Relaxed structures: WMoPt2

One point defect at a time was put into WMoPt2: Mo vacancy; Pt vacancy. The perfect cell has 32 atoms. Its lattice was held, and the atoms relaxed.

A neutral Mo vacancy in WMoPt2 (P4/mmm), 32-atom cell, relaxed in r2SCAN:
{"group": "I4/mmm", "cell": {"a": 10.853, "c": 8.266}, "sites": [["Mo", "2b", 0, 0, 0.5], ["Mo", "4c", 0, 0.5, 0], ["Mo", "8h", 0.2493, 0.2493, 0], ["Pt", "16k", 0.1246, 0.3754, 0.25], ["Pt", "16m", 0.1252, 0.1252, 0.2481], ["W", "8i", 0, 0.2454, 0], ["W", "8j", 0, 0.2495, 0.5]]}

A neutral Mo vacancy in WMoPt2 (P4/mmm), 32-atom cell, relaxed in PBEsol:
{"group": "I4/mmm", "cell": {"a": 10.821, "c": 8.194}, "sites": [["Mo", "2b", 0, 0, 0.5], ["Mo", "4c", 0, 0.5, 0], ["Mo", "8h", 0.2493, 0.2493, 0], ["Pt", "16k", 0.1246, 0.3754, 0.25], ["Pt", "16m", 0.1253, 0.1253, 0.2491], ["W", "8i", 0, 0.2452, 0], ["W", "8j", 0, 0.2496, 0.5]]}

A neutral Pt vacancy in WMoPt2 (P4/mmm), 32-atom cell, relaxed in r2SCAN:
{"group": "Fmmm", "cell": {"a": 8.266, "b": 15.348, "c": 15.348}, "sites": [["Mo", "16k", 0.25, 0.1268, 0.25], ["Mo", "16o", 0.2443, 0.1205, 0.5], ["Pt", "4a", 0, 0, 0], ["Pt", "8c", 0, 0.25, 0.25], ["Pt", "8h", 0, 0.2493, 0.5], ["Pt", "8i", 0, 0, 0.2497], ["Pt", "16m", 0, 0.1233, 0.3758], ["Pt", "16m", 0, 0.1259, 0.1255], ["W", "16j", 0.25, 0.25, 0.1265], ["W", "16n", 0.2447, 0, 0.3783]]}

A neutral Pt vacancy in WMoPt2 (P4/mmm), 32-atom cell, relaxed in PBEsol:
{"group": "Fmmm", "cell": {"a": 8.194, "b": 15.303, "c": 15.303}, "sites": [["Mo", "16k", 0.25, 0.1265, 0.25], ["Mo", "16o", 0.2445, 0.1206, 0], ["Pt", "4b", 0, 0, 0.5], ["Pt", "8c", 0, 0.25, 0.25], ["Pt", "8h", 0, 0.2494, 0], ["Pt", "8i", 0, 0, 0.2503], ["Pt", "16m", 0, 0.1235, 0.1243], ["Pt", "16m", 0, 0.1258, 0.3745], ["W", "16j", 0.25, 0.25, 0.1262], ["W", "16n", 0.2448, 0, 0.1218]]}
